Relaxed structures: Pb4SnSe2Te3

In Pb4SnSe2Te3, every Pb atom was replaced by Mg, Ge, Cd or Hg. Each began in the structure of Pb4SnSe2Te3, and the atoms and the lattice relaxed within its symmetry.

Pb4SnSe2Te3 (R3m), relaxed in r2SCAN (VASP):
{"group": "R3m", "cell": {"a": 4.497, "c": 55.031}, "sites": [["Pb", "3a", 0, 0, 0.1954], ["Pb", "3a", 0, 0, 0.404], ["Pb", "3a", 0, 0, 0.5995], ["Pb", "3a", 0, 0, 0.7997], ["Se", "3a", 0, 0, 0.1015], ["Se", "3a", 0, 0, 0.4975], ["Sn", "3a", 0, 0, 0.0017], ["Te", "3a", 0, 0, 0.3016], ["Te", "3a", 0, 0, 0.7015], ["Te", "3a", 0, 0, 0.8974]]}

Mg4SnSe2Te3 (R3m), relaxed in PBEsol (VASP):
{"group": "R3m", "cell": {"a": 4.098, "c": 50.84}, "sites": [["Mg", "3a", 0, 0, 0.1938], ["Mg", "3a", 0, 0, 0.4083], ["Mg", "3a", 0, 0, 0.5951], ["Mg", "3a", 0, 0, 0.8011], ["Se", "3a", 0, 0, 0.1045], ["Se", "3a", 0, 0, 0.4975], ["Sn", "3a", 0, 0, 0.0016], ["Te", "3a", 0, 0, 0.2954], ["Te", "3a", 0, 0, 0.7078], ["Te", "3a", 0, 0, 0.8947]]}

Ge4SnSe2Te3 (R3m), relaxed in PBEsol (VASP):
{"group": "R3m", "cell": {"a": 4.12, "c": 51.38}, "sites": [["Ge", "3a", 0, 0, 0.1973], ["Ge", "3a", 0, 0, 0.4027], ["Ge", "3a", 0, 0, 0.5903], ["Ge", "3a", 0, 0, 0.8042], ["Se", "3a", 0, 0, 0.5046], ["Se", "3a", 0, 0, 0.898], ["Sn", "3a", 0, 0, 0.9963], ["Te", "3a", 0, 0, 0.1069], ["Te", "3a", 0, 0, 0.2939], ["Te", "3a", 0, 0, 0.7057]]}

Cd4SnSe2Te3 (R3m), unstable to distortion according to a learned potential, relaxed in PBEsol (VASP):
{"group": "R3m", "cell": {"a": 4.172, "c": 51.318}, "sites": [["Cd", "3a", 0, 0, 0.1943], ["Cd", "3a", 0, 0, 0.4079], ["Cd", "3a", 0, 0, 0.5954], ["Cd", "3a", 0, 0, 0.8013], ["Se", "3a", 0, 0, 0.1027], ["Se", "3a", 0, 0, 0.4975], ["Sn", "3a", 0, 0, 0.0016], ["Te", "3a", 0, 0, 0.2981], ["Te", "3a", 0, 0, 0.7049], ["Te", "3a", 0, 0, 0.8964]]}

Cd4SnSe2Te3 (R3m), held on the lattice of Pb4SnSe2Te3, relaxed in r2SCAN (VASP):
{"group": "R3m", "cell": {"a": 4.497, "c": 55.035}, "sites": [["Cd", "3a", 0, 0, 0.2032], ["Cd", "3a", 0, 0, 0.4161], ["Cd", "3a", 0, 0, 0.6046], ["Cd", "3a", 0, 0, 0.8098], ["Se", "3a", 0, 0, 0.0954], ["Se", "3a", 0, 0, 0.4891], ["Sn", "3a", 0, 0, 0.0037], ["Te", "3a", 0, 0, 0.2903], ["Te", "3a", 0, 0, 0.6989], ["Te", "3a", 0, 0, 0.8889]]}

Cd4SnSe2Te3 (R3m), held on the lattice of Pb4SnSe2Te3, relaxed in PBEsol (VASP):
{"group": "R3m", "cell": {"a": 4.436, "c": 54.32}, "sites": [["Cd", "3a", 0, 0, 0.2034], ["Cd", "3a", 0, 0, 0.4139], ["Cd", "3a", 0, 0, 0.601], ["Cd", "3a", 0, 0, 0.8111], ["Se", "3a", 0, 0, 0.0953], ["Se", "3a", 0, 0, 0.4931], ["Sn", "3a", 0, 0, 0.0001], ["Te", "3a", 0, 0, 0.2919], ["Te", "3a", 0, 0, 0.6967], ["Te", "3a", 0, 0, 0.8935]]}
